Relaxed structures: CaVO3

The outermost plane of O on both faces of a (100) film of CaVO3 was replaced by S or Se. The film has 30 atoms in its cell. They relaxed, at the in-plane lattice that an earlier step gave it.

A (100) film of CaVO3, about 8 Å thick, spin-polarized, relaxed in PBEsol:
30
Lattice="7.4662 0 0 0 5.2656 0 0 0 20.5949" pbc="T T F"
O 3.853 3.795 6.649
O 7.346 3.795 6.649
Ca 1.867 2.759 7.489
O 5.6 0.34 7.567
O 1.867 5.101 7.702
V 3.797 5.126 7.717
V 7.402 5.126 7.717
Ca 5.6 2.616 7.824
O 0.193 1.618 8.586
O 3.54 1.618 8.586
O 3.965 4.237 9.271
O 7.234 4.237 9.271
Ca 1.867 0.049 10.021
O 5.6 2.337 10.273
V 0 2.633 10.297
V 3.733 2.633 10.297
O 1.867 2.929 10.322
Ca 5.6 5.217 10.574
O 0.232 1.029 11.324
O 3.501 1.029 11.324
O 3.926 3.647 12.009
O 7.273 3.647 12.009
Ca 1.867 2.65 12.771
V 0.064 0.14 12.878
V 3.669 0.14 12.878
O 5.6 0.165 12.893
O 1.867 4.926 13.028
Ca 5.6 2.506 13.106
O 0.12 1.47 13.946
O 3.613 1.47 13.946

A (100) film of CaVO3, about 8 Å thick, spin-polarized, relaxed in r2SCAN (doubtful):
30
Lattice="7.4662 0 0 0 5.2656 0 0 0 20.5949" pbc="T T F"
O 3.867 3.81 6.602
O 7.332 3.81 6.602
O 5.6 0.4 7.448
Ca 1.867 2.747 7.39
O 1.867 5.071 7.66
V 3.819 5.126 7.678
V 7.38 5.126 7.678
Ca 5.6 2.629 7.807
O 0.211 1.61 8.544
O 3.522 1.61 8.544
O 4.022 4.245 9.242
O 7.178 4.245 9.242
Ca 1.867 0.08 9.956
O 5.6 2.294 10.278
V 0 2.633 10.297
V 3.733 2.633 10.297
O 1.867 2.972 10.317
Ca 5.6 5.186 10.639
O 0.289 1.021 11.353
O 3.445 1.021 11.353
O 3.944 3.656 12.051
O 7.255 3.656 12.051
Ca 1.867 2.636 12.788
V 0.086 0.139 12.917
V 3.647 0.139 12.917
O 5.6 0.195 12.935
O 1.867 4.866 13.147
Ca 5.6 2.519 13.205
O 0.134 1.455 13.993
O 3.599 1.455 13.993

A (100) film of CaVO3, about 8 Å thick, with S for the outermost O, spin-polarized, relaxed in PBEsol:
30
Lattice="7.4662 0 0 0 5.2656 0 0 0 20.2965" pbc="T T F"
S 3.942 4.322 5.829
S 7.257 4.322 5.829
Ca 1.867 2.93 7.109
Ca 5.6 2.781 7.649
V 3.756 0.114 7.717
V 7.443 0.114 7.717
O 1.867 5.201 7.743
O 5.6 0.425 7.795
O 0.205 1.86 8.263
O 3.528 1.86 8.263
O 3.881 4.281 9.133
O 7.318 4.281 9.133
O 5.6 2.429 10.023
V 0 2.633 10.148
V 3.733 2.633 10.148
Ca 1.867 5.177 10.072
Ca 5.6 0.089 10.225
O 1.867 2.836 10.274
O 0.148 0.985 11.164
O 3.585 0.985 11.164
O 3.938 3.405 12.033
O 7.261 3.405 12.033
O 1.867 4.84 12.501
O 5.6 0.064 12.553
Ca 1.867 2.484 12.648
V 0.023 5.152 12.579
V 3.71 5.152 12.579
Ca 5.6 2.335 13.188
S 0.209 0.944 14.467
S 3.524 0.944 14.467

A (100) film of CaVO3, about 8 Å thick, with S for the outermost O, spin-polarized, relaxed in r2SCAN (doubtful):
30
Lattice="7.4662 0 0 0 5.2656 0 0 0 20.2965" pbc="T T F"
S 3.926 4.324 5.761
S 7.273 4.324 5.761
Ca 1.867 2.884 7.007
Ca 5.6 2.773 7.622
V 3.753 0.096 7.665
V 7.447 0.096 7.665
O 1.867 5.123 7.728
O 5.6 0.425 7.757
O 0.231 1.825 8.223
O 3.502 1.825 8.223
O 3.905 4.283 9.114
O 7.294 4.283 9.114
O 5.6 2.405 10.009
V 0 2.633 10.148
V 3.733 2.633 10.148
Ca 1.867 5.19 10.053
Ca 5.6 0.075 10.244
O 1.867 2.861 10.287
O 0.172 0.983 11.182
O 3.561 0.983 11.182
O 3.965 3.441 12.073
O 7.235 3.441 12.073
O 1.867 4.84 12.54
O 5.6 0.143 12.568
V 0.02 5.169 12.631
V 3.713 5.169 12.631
Ca 1.867 2.493 12.675
Ca 5.6 2.382 13.289
S 0.193 0.941 14.536
S 3.54 0.941 14.536

A (100) film of CaVO3, about 8 Å thick, with Se for the outermost O, spin-polarized, relaxed in PBEsol:
30
Lattice="7.4662 0 0 0 5.2656 0 0 0 20.2965" pbc="T T F"
Se 3.952 4.396 5.652
Se 7.247 4.396 5.652
Ca 1.867 2.926 7.148
V 3.752 0.141 7.72
V 7.447 0.141 7.72
Ca 5.6 2.794 7.659
O 1.867 5.226 7.746
O 5.6 0.423 7.795
O 0.19 1.882 8.259
O 3.543 1.882 8.259
O 3.878 4.279 9.12
O 7.322 4.279 9.12
O 5.6 2.438 10.036
V 0 2.633 10.148
V 3.733 2.633 10.148
Ca 1.867 5.172 10.083
Ca 5.6 0.094 10.213
O 1.867 2.827 10.261
O 0.145 0.987 11.177
O 3.588 0.987 11.177
O 3.923 3.384 12.037
O 7.276 3.384 12.037
O 1.867 4.843 12.501
O 5.6 0.039 12.55
Ca 1.867 2.471 12.638
V 0.019 5.124 12.576
V 3.714 5.124 12.576
Ca 5.6 2.34 13.148
Se 0.219 0.869 14.644
Se 3.514 0.869 14.644

A (100) film of CaVO3, about 8 Å thick, with Se for the outermost O, spin-polarized, relaxed in r2SCAN (doubtful):
30
Lattice="7.4662 0 0 0 5.2656 0 0 0 20.2965" pbc="T T F"
Se 3.923 4.383 5.581
Se 7.277 4.383 5.581
Ca 1.867 2.866 7.042
Ca 5.6 2.78 7.636
V 3.75 0.114 7.663
V 7.449 0.114 7.663
O 5.6 0.411 7.744
O 1.867 5.141 7.725
O 0.217 1.837 8.228
O 3.516 1.837 8.228
O 3.904 4.282 9.102
O 7.296 4.282 9.102
O 5.6 2.407 10.017
V 0 2.633 10.148
V 3.733 2.633 10.148
Ca 1.867 5.19 10.057
Ca 5.6 0.075 10.239
O 1.867 2.859 10.28
O 0.171 0.984 11.194
O 3.563 0.984 11.194
O 3.95 3.429 12.069
O 7.25 3.429 12.069
O 5.6 0.124 12.571
O 1.867 4.855 12.552
V 0.017 5.152 12.633
V 3.716 5.152 12.633
Ca 1.867 2.486 12.66
Ca 5.6 2.4 13.254
Se 0.19 0.882 14.716
Se 3.544 0.882 14.716
